Relaxed structures: ZrTi2NiSi4

The amount of W in ZrTi2NiSi4 was varied, by putting it in place of one Ti atom (4-fold site) in cells of 32 and 16 atoms. In each cell the atoms and the lattice relaxed.

ZrTi2NiSi4 (Pm), relaxed in HSE06:
{"group": "Pm", "cell": {"a": 5.082, "b": 3.673, "c": 6.316, "beta": 95.96}, "sites": [["Ni", "1b", 0.0769, 0.5, 0.8529], ["Si", "1a", 0.1706, 0, 0.5915], ["Si", "1a", 0.3212, 0, 0.9889], ["Si", "1b", 0.6363, 0.5, 0.9399], ["Si", "1b", 0.8829, 0.5, 0.4665], ["Ti", "1a", 0.675, 0, 0.6789], ["Ti", "1a", 0.8595, 0, 0.1754], ["Zr", "1b", 0.3776, 0.5, 0.3062]]}

W substituting for Ti (4-fold site) in ZrTi2NiSi4 (Pm), 12.5% W, relaxed in r2SCAN:
32
Lattice="-4.695 0 6.0029 5.4741 0 6.6104 5.0846 7.3548 0.3038" pbc="T T T"
Ti -1.496 0 1.954
Ti 3.592 3.668 2.24
Si 1.062 0 2.673
Si 1.065 3.674 2.654
Si -0.355 1.842 3.317
Si 4.729 5.513 3.621
Zr 2.179 1.837 4.515
Zr 2.194 5.528 4.51
Zr 7.263 5.518 4.819
W -0.366 0 5.112
Ti -0.377 3.69 5.168
Ti 4.707 3.665 5.472
Si -3.076 0 6.22
Si 1.998 0 6.484
Si -1.447 1.816 6.543
Si 2.026 3.689 6.508
Si 7.11 3.665 6.812
Si 3.638 5.539 6.847
Si 3.597 1.837 6.891
Ni 0.778 1.835 7.179
Ni 0.765 5.513 7.22
Si 8.682 5.517 7.195
Ni 5.85 1.842 7.524
Ni 5.863 5.52 7.483
Ti -1.121 0 8.224
Ti 3.982 3.687 8.546
Si 1.442 0 8.948
Si 1.455 3.681 8.961
Si 0.035 1.834 9.61
Si 5.119 5.521 9.914
Zr 2.584 1.826 10.816
Ti 0.002 0 11.477

W substituting for Ti (4-fold site) in ZrTi2NiSi4 (Pm), 12.5% W, relaxed in PBEsol:
32
Lattice="-4.6354 0 5.9061 5.4921 0 6.5722 5.0638 7.3564 0.3331" pbc="T T T"
Ti -1.445 0 1.932
Ti 3.622 3.671 2.245
Si 1.112 3.677 2.649
Si 1.107 0 2.66
Si -0.32 1.844 3.288
Si 4.743 5.513 3.621
Zr 2.201 1.837 4.471
Zr 2.215 5.525 4.464
Zr 7.264 5.519 4.804
W -0.343 0 5.072
Ti -0.349 3.691 5.113
Ti 4.715 3.665 5.446
Si -3.043 0 6.101
Si 2.01 0 6.406
Si 2.033 3.683 6.428
Si -1.44 1.826 6.48
Si 7.097 3.674 6.762
Si 3.623 5.53 6.814
Si 3.603 1.836 6.851
Ni 0.793 1.831 7.076
Ni 0.803 5.517 7.125
Si 8.667 5.521 7.184
Ni 5.856 5.525 7.409
Ni 5.867 1.839 7.458
Ti -1.031 0 8.133
Ti 4.05 3.686 8.484
Si 1.529 0 8.874
Si 1.54 3.68 8.888
Si 0.107 1.834 9.51
Si 5.171 5.522 9.843
Zr 2.643 1.831 10.703
Ti 0.072 0 11.356

W substituting for Ti (4-fold site) in ZrTi2NiSi4 (Pm), 12.5% W, relaxed in HSE06:
32
Lattice="-4.6938 0 6.0292 5.4339 0 6.6091 5.0638 7.3181 0.29" pbc="T T T"
Ti -1.503 0 1.96
Ti 3.569 3.649 2.233
Si 1.044 0 2.674
Si 1.049 3.655 2.652
Si -0.378 1.833 3.335
Si 4.686 5.485 3.625
Zr 2.161 1.829 4.515
Zr 2.171 5.501 4.509
Zr 7.224 5.489 4.805
W -0.383 0 5.115
Ti -0.397 3.667 5.183
Ti 4.667 3.651 5.473
Si -3.085 0 6.226
Si 1.964 0 6.47
Si 1.996 3.674 6.498
Si -1.446 1.803 6.563
Si 7.059 3.644 6.788
Si 3.57 1.828 6.901
Si 3.618 5.516 6.853
Ni 0.78 1.825 7.204
Si 8.634 5.49 7.191
Ni 0.766 5.485 7.25
Ni 5.83 1.833 7.54
Ni 5.843 5.493 7.494
Ti -1.149 0 8.248
Ti 3.939 3.669 8.552
Si 1.401 0 8.961
Si 1.419 3.663 8.971
Si -0.006 1.827 9.644
Si 5.057 5.491 9.934
Zr 2.541 1.817 10.828
Ti -0.035 0 11.498

W substituting for Ti (4-fold site) in ZrTi2NiSi4 (Pm), 25% W, relaxed in r2SCAN:
16
Lattice="-5.0209 -3.6806 -0.4309 5.0209 -3.6806 0.4309 0.5363 3.6806 6.4091" pbc="T T T"
Si -3.547 -3.681 -0.07
Si 1.535 -3.681 0.201
Si -1.959 -5.499 0.259
Si -1.959 -1.862 0.259
Ni 0.267 -5.479 0.683
Ni 0.267 -1.882 0.683
Ti -1.328 -3.681 1.94
Ti -1.256 0 1.911
Si 1.237 -3.681 2.79
Si 1.262 0 2.956
Si -0.174 -1.839 3.326
Si 4.846 -1.842 3.757
Zr -2.719 -1.79 4.234
Zr 2.301 -1.89 4.665
Ti -0.28 -3.681 5.233
W -0.296 0 5.196

W substituting for Ti (4-fold site) in ZrTi2NiSi4 (Pm), 25% W, relaxed in PBEsol:
16
Lattice="-5.0099 -3.6903 -0.4443 5.0099 -3.6903 0.4443 0.5613 3.6903 6.3035" pbc="T T T"
Si -3.548 -3.69 -0.122
Si 1.508 -3.69 0.177
Si -1.967 -5.524 0.266
Si -1.967 -1.856 0.266
Ni 0.271 -5.501 0.7
Ni 0.271 -1.88 0.7
Ti -1.296 -3.69 1.904
Ti -1.238 0 1.886
Si 1.264 -3.69 2.743
Si 1.29 0 2.891
Si -0.157 -1.845 3.273
Si 4.852 -1.845 3.718
Zr -2.695 -1.799 4.137
Zr 2.315 -1.891 4.581
Ti -0.263 -3.69 5.143
W -0.281 0 5.115

W substituting for Ti (4-fold site) in ZrTi2NiSi4 (Pm), 25% W, relaxed in HSE06:
16
Lattice="-5.0072 -3.6557 -0.414 5.0072 -3.6557 0.414 0.5116 3.6557 6.4278" pbc="T T T"
Si -3.54 -3.656 -0.065
Si 1.537 -3.656 0.168
Si -1.94 -5.458 0.272
Si -1.94 -1.854 0.272
Ni 0.282 -5.435 0.686
Ni 0.282 -1.877 0.686
Ti -1.263 0 1.923
Ti -1.348 -3.656 1.969
Si 1.212 -3.656 2.775
Si 1.239 0 2.963
Si -0.2 -1.826 3.35
Si 4.807 -1.829 3.764
Zr -2.727 -1.772 4.258
Zr 2.281 -1.884 4.672
W -0.321 0 5.206
Ti -0.299 -3.656 5.255
